MgCdRh2N2 (P4/mmm)

MgCdRh2N2 was built from CaRhN (P4/mmm) by replacing 50% of the Ca by Mg in an ordered pattern, then replacing Ca by Cd.

Our DFT code relaxed the cell in PBEsol, with our DFT code's soft PAW datasets, plane waves to 420 eV, Gaussian smearing of 0.1 eV. A copy was also relaxed with the hybrid HSE06 (our DFT code), the machine-learned potential PET-OMAD-S and the hybrid HSE12s (our DFT code).

Computing times, on virtual CPUs of a shared AMD EPYC server
Method | k-points | One run
PBEsol (our DFT code) | 7×7×9 | 19 s on 1 CPU
r2SCAN (our DFT code) | 7×7×9 | 16 s on 1 CPU
HSE06 (our DFT code) | 6×6×7 | 42 s on 2 CPUs
HSE12s (our DFT code) | 6×6×7 | 43 s on 2 CPUs
RPA@r2SCAN (VASP) | n/a | not given
PET-OMAD-S | n/a | under 1 s on 1 CPU
One run is the wall time to compute the 6-atom cell from scratch, at fixed geometry with those k-points, plus any analysis of its bands, orbitals and charges, which differs between methods. The RPA's time for a cell covers about twenty starts of its program, on the primitive cell and several k-meshes, which count as one run.

A machine-learned potential finds that this structure, once disturbed, distorts and gains at least 15 meV per atom. PBEsol: This metal's phonons change too much with the k-mesh or smearing to give. HSE06 tends to make a metal's bands too wide and its moments too large, so a GGA is often nearer to measurement. HSE12s tends to make a metal's bands too wide and its moments too large, so a GGA is often nearer to measurement. HSE12s is a refit of the screened hybrid HSE06, with more exact exchange of half the range. The density of states is a broadened average over interpolated bands, and can be 20% or more from the value at the Fermi level itself.

The crystal is tetragonal (P4/mmm). Its primitive cell in fractional coordinates:
a, b, c = 4.597, 4.597, 3.789 Å; α, β, γ = 90°, 90°, 90°
N 0 0.5 0
N 0.5 0 0
Mg 0 0 0
Cd 0.5 0.5 0
Rh 0 0.5 0.5
Rh 0.5 0 0.5

Property | PBEsol | HSE06 | PET-OMAD-S | HSE12s
Formation energy (eV/atom) | 0.054 | 0.103 | 0.042 | n/a
Volume per atom (Å³) | 13.35 | 13.60 | 13.10 | 13.45
Bulk modulus (GPa) | 150 | 143 | 150 | 151
Density of states at E_F (states/eV per atom) | 0.49 | 0.36 | n/a | 0.37
Shear modulus (GPa) | 53 | 54 | 43 | 59
Debye temperature from elasticity (K) | 370 | 374 | 332 | 390

It has no band gap in PBEsol. It has none in HSE06 or HSE12s either. Local-orbital WC in the program SIESTA disagrees on the formation energy, giving −0.128 eV/atom.

At 0 K, PET-OMAD-S finds it unstable, with imaginary vibration in a supercell of 48 atoms (down to 59i cm⁻¹). In PBEsol it is unstable against its elements. The RPA's numerical error is about 5 meV per atom in a crystal with a clear gap and 15 in one without, or at times three times that, so it doesn't resolve smaller differences. In RPA@r2SCAN (VASP), at the PBEsol geometry and so with some strain energy, this crystal's formation energy from the elements is 0.136 eV/atom.